Relaxed structures: GaAl5P4As2

The amount of Zn in GaAl5P4As2 was varied, by putting it in place of one Al atom (site 1 of 5) in cells of 48 and 12 atoms. In each cell the atoms and the lattice relaxed.

GaAl5P4As2 (P3m1), relaxed in r2SCAN+D3(BJ)-ATM (our DFT code):
{"group": "P3m1", "cell": {"a": 3.905, "c": 19.126}, "sites": [["Al", "1a", 0, 0, 0.8287], ["Al", "1b", "1/3", "2/3", 0.0017], ["Al", "1b", "1/3", "2/3", 0.5011], ["Al", "1c", "2/3", "1/3", 0.1652], ["Al", "1c", "2/3", "1/3", 0.665], ["As", "1a", 0, 0, 0.9565], ["As", "1c", "2/3", "1/3", 0.293], ["Ga", "1a", 0, 0, 0.3382], ["P", "1a", 0, 0, 0.4614], ["P", "1b", "1/3", "2/3", 0.1254], ["P", "1b", "1/3", "2/3", 0.6249], ["P", "1c", "2/3", "1/3", 0.7888]]}

GaAl5P4As2 (P3m1), relaxed in HSE06 (our DFT code):
{"group": "P3m1", "cell": {"a": 3.921, "c": 19.197}, "sites": [["Al", "1a", 0, 0, 0.8285], ["Al", "1b", "1/3", "2/3", 0.0017], ["Al", "1b", "1/3", "2/3", 0.5013], ["Al", "1c", "2/3", "1/3", 0.165], ["Al", "1c", "2/3", "1/3", 0.665], ["As", "1a", 0, 0, 0.9565], ["As", "1c", "2/3", "1/3", 0.2929], ["Ga", "1a", 0, 0, 0.3382], ["P", "1a", 0, 0, 0.4617], ["P", "1b", "1/3", "2/3", 0.1253], ["P", "1b", "1/3", "2/3", 0.6251], ["P", "1c", "2/3", "1/3", 0.7887]]}

GaAl5P4As2 (P3m1), relaxed in LDA (SIESTA):
{"group": "P3m1", "cell": {"a": 3.897, "c": 19.078}, "sites": [["Al", "1a", 0, 0, 0.8285], ["Al", "1b", "1/3", "2/3", 0.0018], ["Al", "1b", "1/3", "2/3", 0.5011], ["Al", "1c", "2/3", "1/3", 0.1652], ["Al", "1c", "2/3", "1/3", 0.6649], ["As", "1a", 0, 0, 0.9564], ["As", "1c", "2/3", "1/3", 0.293], ["Ga", "1a", 0, 0, 0.3385], ["P", "1a", 0, 0, 0.4617], ["P", "1b", "1/3", "2/3", 0.1255], ["P", "1b", "1/3", "2/3", 0.6249], ["P", "1c", "2/3", "1/3", 0.7886]]}

Zn substituting for Al (site 1 of 5) in GaAl5P4As2 (P3m1), 5% Zn, spin-polarized, relaxed in r2SCAN (our DFT code):
{"group": "P3m1", "cell": {"a": 7.817, "c": 19.268}, "sites": [["Al", "1a", 0, 0, 0.5015], ["Al", "1b", "1/3", "2/3", 0.8284], ["Al", "1c", "2/3", "1/3", 0.1644], ["Al", "1c", "2/3", "1/3", 0.6648], ["Al", "3d", 0.1656, 0.3312, 0.165], ["Al", "3d", 0.1667, 0.3334, 0.6652], ["Al", "3d", 0.3343, 0.1671, 0.8286], ["Al", "3d", 0.5001, 0.0001, 0.5016], ["Al", "3d", 0.5008, 0.0015, 0.0017], ["As", "1b", "1/3", "2/3", 0.956], ["As", "1c", "2/3", "1/3", 0.2924], ["As", "3d", 0.1673, 0.3345, 0.2929], ["As", "3d", 0.3314, 0.1657, 0.9554], ["Ga", "1b", "1/3", "2/3", 0.3399], ["Ga", "3d", 0.3331, 0.1665, 0.3389], ["P", "1a", 0, 0, 0.1268], ["P", "1a", 0, 0, 0.6247], ["P", "1b", "1/3", "2/3", 0.462], ["P", "1c", "2/3", "1/3", 0.7875], ["P", "3d", 0.0001, 0.5001, 0.6246], ["P", "3d", 0.0004, 0.5002, 0.1251], ["P", "3d", 0.1666, 0.3332, 0.7883], ["P", "3d", 0.3334, 0.1667, 0.4614], ["Zn", "1a", 0, 0, 0.0055]]}

Zn substituting for Al (site 1 of 5) in GaAl5P4As2 (P3m1), 5% Zn, spin-polarized, relaxed in PBEsol (our DFT code):
{"group": "P3m1", "cell": {"a": 7.804, "c": 19.237}, "sites": [["Al", "1a", 0, 0, 0.5016], ["Al", "1b", "1/3", "2/3", 0.8283], ["Al", "1c", "2/3", "1/3", 0.1641], ["Al", "1c", "2/3", "1/3", 0.6649], ["Al", "3d", 0.1656, 0.3312, 0.1647], ["Al", "3d", 0.1667, 0.3334, 0.6652], ["Al", "3d", 0.3343, 0.1672, 0.8287], ["Al", "3d", 0.5001, 0.0002, 0.5017], ["Al", "3d", 0.5012, 0.0025, 0.0014], ["As", "1b", "1/3", "2/3", 0.956], ["As", "1c", "2/3", "1/3", 0.2924], ["As", "3d", 0.1673, 0.3346, 0.2928], ["As", "3d", 0.3291, 0.1645, 0.9556], ["Ga", "1b", "1/3", "2/3", 0.3402], ["Ga", "3d", 0.333, 0.1665, 0.3391], ["P", "1a", 0, 0, 0.1264], ["P", "1a", 0, 0, 0.6247], ["P", "1b", "1/3", "2/3", 0.4622], ["P", "1c", "2/3", "1/3", 0.7876], ["P", "3d", 0.0001, 0.5, 0.6247], ["P", "3d", 0.0005, 0.5002, 0.125], ["P", "3d", 0.1665, 0.3331, 0.7883], ["P", "3d", 0.3334, 0.1667, 0.4614], ["Zn", "1a", 0, 0, 0.0056]]}

Zn substituting for Al (site 1 of 5) in GaAl5P4As2 (P3m1), 5% Zn, spin-polarized, relaxed in r2SCAN+D3(BJ)-ATM (our DFT code):
{"group": "P3m1", "cell": {"a": 7.79, "c": 19.202}, "sites": [["Al", "1a", 0, 0, 0.5015], ["Al", "1b", "1/3", "2/3", 0.8284], ["Al", "1c", "2/3", "1/3", 0.1644], ["Al", "1c", "2/3", "1/3", 0.6648], ["Al", "3d", 0.1656, 0.3313, 0.165], ["Al", "3d", 0.1667, 0.3334, 0.6652], ["Al", "3d", 0.3342, 0.1671, 0.8286], ["Al", "3d", 0.5001, 0.0001, 0.5016], ["Al", "3d", 0.5008, 0.0016, 0.0017], ["As", "1b", "1/3", "2/3", 0.956], ["As", "1c", "2/3", "1/3", 0.2924], ["As", "3d", 0.1673, 0.3346, 0.2929], ["As", "3d", 0.3312, 0.1656, 0.9554], ["Ga", "1b", "1/3", "2/3", 0.3399], ["Ga", "3d", 0.3331, 0.1665, 0.3389], ["P", "1a", 0, 0, 0.1268], ["P", "1a", 0, 0, 0.6247], ["P", "1b", "1/3", "2/3", 0.462], ["P", "1c", "2/3", "1/3", 0.7875], ["P", "3d", 0.0001, 0.5, 0.6246], ["P", "3d", 0.0004, 0.5002, 0.1252], ["P", "3d", 0.1666, 0.3332, 0.7883], ["P", "3d", 0.3334, 0.1667, 0.4614], ["Zn", "1a", 0, 0, 0.0056]]}

Zn substituting for Al (site 1 of 5) in GaAl5P4As2 (P3m1), 20% Zn, relaxed in r2SCAN (our DFT code):
12
Lattice="-1.9433 -3.366 0 -1.9433 3.366 0 0 0 -19.4067" pbc="T T T"
As -1.943 -1.122 -18.501
Al -1.943 -1.122 -16.055
P -1.943 1.122 -15.262
Al -1.943 1.122 -12.892
P 0 0 -12.106
Al 0 0 -9.732
P -1.943 -1.122 -8.956
Ga -1.943 -1.122 -6.594
As -1.943 1.122 -5.691
Al -1.943 1.122 -3.206
P 0 0 -2.463
Zn 0 0 -0.13

Zn substituting for Al (site 1 of 5) in GaAl5P4As2 (P3m1), 20% Zn, relaxed in PBEsol (our DFT code):
12
Lattice="-1.9399 -3.3601 0 -1.9399 3.3601 0 0 0 -19.3483" pbc="T T T"
As -1.94 -1.12 -18.461
Al -1.94 -1.12 -16.018
P -1.94 1.12 -15.224
Al -1.94 1.12 -12.859
P 0 0 -12.074
Al 0 0 -9.704
P -1.94 -1.12 -8.928
Ga -1.94 -1.12 -6.572
As -1.94 1.12 -5.667
Al -1.94 1.12 -3.185
P 0 0 -2.442
Zn 0 0 -0.119

Zn substituting for Al (site 1 of 5) in GaAl5P4As2 (P3m1), 20% Zn, relaxed in r2SCAN+D3(BJ)-ATM (our DFT code):
12
Lattice="-1.9364 -3.3539 0 -1.9364 3.3539 0 0 0 -19.3396" pbc="T T T"
As -1.936 -1.118 -18.439
Al -1.936 -1.118 -16.001
P -1.936 1.118 -15.21
Al -1.936 1.118 -12.848
P 0 0 -12.064
Al 0 0 -9.699
P -1.936 -1.118 -8.924
Ga -1.936 -1.118 -6.571
As -1.936 1.118 -5.669
Al -1.936 1.118 -3.194
P 0 0 -2.453
Zn 0 0 -0.129

Zn substituting for Al (site 1 of 5) in GaAl5P4As2 (P3m1), 20% Zn, relaxed in LDA (SIESTA):
12
Lattice="-1.9317 -3.3458 0 -1.9317 3.3458 0 0 0 -19.2311" pbc="T T T"
As -1.932 -1.115 -18.355
Al -1.932 -1.115 -15.925
P -1.932 1.115 -15.139
Al -1.932 1.115 -12.784
P 0 0 -12.003
Al 0 0 -9.644
P -1.932 -1.115 -8.875
Ga -1.932 -1.115 -6.527
As -1.932 1.115 -5.622
Al -1.932 1.115 -3.155
P 0 0 -2.429
Zn 0 0 -0.121
